Crystal record: Ta7NbC8 (R-3m)

The starting structure is that of TaC (Fm-3m), with 1/8 of the Ta replaced by Nb in one ordered arrangement.

Structure relaxed by r2SCAN in our DFT code. Relaxed separately: the machine-learned potential PET-OMat-S and the hybrid HISS (our DFT code).

Computing times, on virtual CPUs of a shared AMD EPYC server
Method | k-points | One run
r2SCAN (our DFT code) | 12×12×12 | 2.2 min on 2 CPUs
r2SCAN (VASP) | 12×12×12 | not given
r2SCAN-L (VASP) | 12×12×12 | not given
r2SCAN+SOC (our DFT code) | 12×12×12 | 1.9 min on 6 CPUs
HSE06 (our DFT code) | 11×11×11 | 75 s on 16 CPUs
HISS (our DFT code) | 11×11×11 | 76 s on 16 CPUs
PET-OMat-S | n/a | under 1 s on 1 CPU
PBEsol+DMFT (w2dynamics) | 12×12×12 | not given
One run is the wall time to compute the 16-atom cell from scratch, at fixed geometry with those k-points, plus any analysis of its bands, orbitals and charges, which differs between methods. DMFT's k-points and times are for primitive cells, which can have fewer atoms, and one run covers its bands and all the iterations of its loop.

The formation energy's elemental references include diamond-cubic C. HISS tends to make a metal's bands too wide and its moments too large, so a GGA is often nearer to measurement. HISS is a doubly range-separated hybrid on PBE, with exact exchange only at middle range. The density of states is a broadened average over interpolated bands, and can be 20% or more from the value at the Fermi level itself. The k-mesh alone can make changes of about 3% in the density of states, so its trend here is hardly resolved.

Formation energy (eV/atom): r2SCAN gives −0.737, PET-OMat-S gives −0.625
Bulk modulus (GPa): PET-OMat-S gives 315
Density of states within 0.4 eV of E_F (states/eV per atom): r2SCAN gives 0.30, HISS gives 0.25

At 0 K, PBEsol in our DFT code finds no imaginary vibration at the zone centre.

The crystal is trigonal (R-3m). Its primitive cell in fractional coordinates:
a, b, c = 3.157, 3.157, 20.701 Å; α, β, γ = 94.37°, 90°, 120°
C 0.4374 0.8748 0.3122
C 0.8121 0.6241 0.4362
C 0.1879 0.3759 0.5638
C 0.5626 0.1252 0.6878
C 0.9376 0.8752 0.8128
C 0.3125 0.625 0.9376
C 0.6875 0.375 0.0624
C 0.0624 0.1248 0.1872
Nb 0.5 0 0.5
Ta 0.7498 0.4997 0.2495
Ta 0.125 0.25 0.375
Ta 0.875 0.75 0.625
Ta 0.2502 0.5003 0.7505
Ta 0.625 0.25 0.875
Ta 0 0 0
Ta 0.375 0.75 0.125